Relaxed structures: Al3PAs2

Films of Al3PAs2 with (100) faces were cut to different thicknesses. Each has the bulk's composition, and bare surfaces. Indices refer to the conventional cell of the ordered crystal (I-4m2). On the cubic axes of the simpler crystal in which P and As aren't told apart, (100) is of the type {110}. The in-plane lattice was held at the bulk's, and all atoms relaxed.

The (100) surface of Al3PAs2 (I-4m2), 4.0 Å film, relaxed in PBEsol (GPAW):
12
Lattice="3.9698 0 0 0 16.8321 0 0 0 14.9832" pbc="T T F"
As 0 1.15 6.238
As 0 6.784 6.174
P 0 12.394 6.434
Al 1.985 5.836 7.202
Al 1.985 0.218 7.281
Al 1.985 11.489 7.311
Al 0 3.073 7.673
Al 0 8.634 7.702
Al 0 14.252 7.781
P 1.985 3.978 8.549
As 1.985 9.566 8.745
As 1.985 15.2 8.809

The (100) surface of Al3PAs2 (I-4m2), 5.9 Å film, relaxed in PBEsol (GPAW):
18
Lattice="3.9698 0 0 0 16.8321 0 0 0 16.9663" pbc="T T F"
As 0 1.491 6.244
As 0 6.981 6.244
P 0 12.619 6.362
Al 1.985 0.256 6.878
Al 1.985 5.759 6.906
Al 1.985 11.481 6.895
Al 0 2.613 8.483
P 1.985 3.995 8.483
Al 0 8.104 8.483
As 1.985 9.6 8.483
Al 0 13.736 8.483
As 1.985 15.225 8.483
Al 1.985 0.256 10.088
Al 1.985 5.759 10.061
Al 1.985 11.481 10.071
P 0 12.619 10.604
As 0 1.491 10.722
As 0 6.981 10.722

The (100) surface of Al3PAs2 (I-4m2), 7.9 Å film, relaxed in PBEsol (GPAW):
24
Lattice="3.9698 0 0 0 16.8321 0 0 0 18.9495" pbc="T T F"
As 0 6.894 6.227
As 0 1.547 6.278
P 0 12.641 6.294
Al 1.985 11.561 6.938
Al 1.985 0.37 7.025
Al 1.985 5.785 7.077
Al 0 8.213 8.302
Al 0 13.845 8.319
Al 0 2.708 8.449
As 1.985 9.669 8.456
As 1.985 15.294 8.525
P 1.985 4.051 8.648
P 0 12.467 10.301
As 0 6.878 10.425
As 0 1.253 10.494
Al 1.985 11.124 10.501
Al 1.985 5.429 10.63
Al 1.985 16.629 10.647
Al 0 8.786 11.925
Al 0 14.201 11.872
Al 0 3.145 12.011
P 1.985 4.225 12.656
As 1.985 9.963 12.671
As 1.985 15.31 12.723

The (100) surface of Al3PAs2 (I-4m2), 9.9 Å film, relaxed in PBEsol (GPAW):
30
Lattice="3.9698 0 0 0 16.8321 0 0 0 20.9327" pbc="T T F"
As 0 1.525 6.234
As 0 7.016 6.244
P 0 12.677 6.381
Al 1.985 0.347 6.961
Al 1.985 5.869 7.024
Al 1.985 11.584 6.968
Al 0 2.726 8.39
Al 0 8.246 8.382
Al 0 13.839 8.44
P 1.985 4.063 8.511
As 1.985 9.693 8.473
As 1.985 15.286 8.474
As 0 1.365 10.466
Al 1.985 5.423 10.466
As 0 6.892 10.466
Al 1.985 11.165 10.466
P 0 12.537 10.466
Al 1.985 16.735 10.466
P 1.985 4.063 12.422
Al 0 2.726 12.543
As 1.985 9.693 12.459
Al 0 13.839 12.493
As 1.985 15.286 12.459
Al 0 8.246 12.55
Al 1.985 5.869 13.909
Al 1.985 0.347 13.972
Al 1.985 11.584 13.965
P 0 12.677 14.552
As 0 1.525 14.699
As 0 7.016 14.688
